Computed properties of In2Ga2AlSb5 (I-4m2)

This crystal was built from In2Ga2AlAs5 (I-4m2; itself made from GaAs by substitution) by replacing As by Sb.

r2SCAN: meta-GGA DFT (our DFT code), gave the structure
HSE06: hybrid DFT (our DFT code), at the r2SCAN geometry

Computing times, on virtual CPUs of a shared AMD EPYC server
Method | k-points | One run
r2SCAN (our DFT code) | 6×6×6 | 2.4 min on 1 CPU
TASK (VASP) | 6×6×6 | not given
sX-LDA (VASP) | 3×3×3 | not given
HSE06 (our DFT code) | 4×4×4 | 2.6 min on 4 CPUs
One run is the wall time to compute the 10-atom cell from scratch, at fixed geometry with those k-points, plus any analysis of its bands, orbitals and charges, which differs between methods. Semilocal runs correct the energies, forces and stresses of HSE06 (our DFT code) for a coarse k-mesh, and a single run's time leaves them out.

Spin-orbit coupling is left out of the properties listed below, though the crystal holds Sb. For the thermal conductivity, force constants were fitted to randomly displaced supercells, with k-meshes of their own, for the phonons' Boltzmann equation with three-phonon, four-phonon and isotope scattering. The crystal is perfect, ordered and at its 0 K volume, and conduction and scattering by electrons are left out. With r2SCAN or PBEsol, half of about 90 measured crystals came within a fifth and nine in ten within a factor of 2, not counting the softest and most anharmonic, for which no value is given. Where a gap was too narrow for Born charges, long-range dipole forces are left out, which in tests changed a value by up to about 10%. A random alloy can conduct several times less than an ordered one, and tens of times less if its masses differ widely. A learned potential lacks long-range dipole forces, and is typically 10 to 25% from DFT. The HSE06 k-mesh is coarse, which can put its gap about 0.05 eV off.

{"space_group": "I-4m2 (No. 119)", "abc_angstrom": [4.46, 4.46, 31.58], "angles": [90, 90, 90], "sites": [["Al", "2a", 0, 0, 0], ["Ga", "4e", 0, 0, 0.2027], ["Sb", "4f", 0, 0.5, 0.1556], ["Sb", "2d", 0.5, 0, 0.25], ["Sb", "4f", 0.5, 0, 0.0474], ["In", "4e", 0, 0, 0.3984]]}

At 0 K, r2SCAN finds no imaginary vibration at the zone centre.

Band gap (eV): r2SCAN gives 0.42, HSE06 gives 0.72
Formation energy (eV/atom): r2SCAN gives −0.229
Volume per atom (Å³): r2SCAN gives 31.41
Mean lattice thermal conductivity at 300 K (W/(m K)): r2SCAN gives 14.0

In r2SCAN the gap is direct; the valence edge is mainly Sb p; the conduction edge is mainly Sb s and Ga s. Local-orbital LDA in the program CP2K disagrees on the band gap, giving 0.00 eV. PBEsol in our DFT code disagrees on the band gap, giving 0.03 eV.